Relaxed structures: HfMoN2

Biaxial strain was applied to HfMoN2 in the (11-20) plane. Positive strain is tensile. The atoms and the rest of the lattice relaxed, so that the only stress is the imposed one.

HfMoN2 (P-6m2), +0.5% biaxial strain in the (11-20) plane, relaxed in PBEsol (GPAW):
{"group": "Amm2", "cell": {"a": 5.538, "b": 2.966, "c": 5.185}, "sites": [["Hf", "2b", 0.5, 0, 0.3326], ["Mo", "2a", 0, 0, 0.6669], ["N", "4c", 0.2355, 0, 0.0002]]}

HfMoN2 (P-6m2), +1% biaxial strain in the (11-20) plane, relaxed in PBEsol (GPAW):
{"group": "Amm2", "cell": {"a": 5.566, "b": 2.952, "c": 5.211}, "sites": [["Hf", "2b", 0.5, 0, 0.3319], ["Mo", "2a", 0, 0, 0.6671], ["N", "4c", 0.235, 0, 0.0005]]}

HfMoN2 (P-6m2), +1.5% biaxial strain in the (11-20) plane, relaxed in PBEsol (GPAW):
{"group": "Amm2", "cell": {"a": 5.593, "b": 2.94, "c": 5.237}, "sites": [["Hf", "2b", 0.5, 0, 0.331], ["Mo", "2a", 0, 0, 0.6676], ["N", "4c", 0.2343, 0, 0.0007]]}

HfMoN2 (P-6m2), +1.5% biaxial strain in the (11-20) plane, other dimensions held, relaxed in PBEsol (GPAW):
{"group": "Amm2", "cell": {"a": 5.593, "b": 2.979, "c": 5.237}, "sites": [["Hf", "2b", 0.5, 0, 0.3325], ["Mo", "2a", 0, 0, 0.6666], ["N", "4c", 0.235, 0, 0.0004]]}
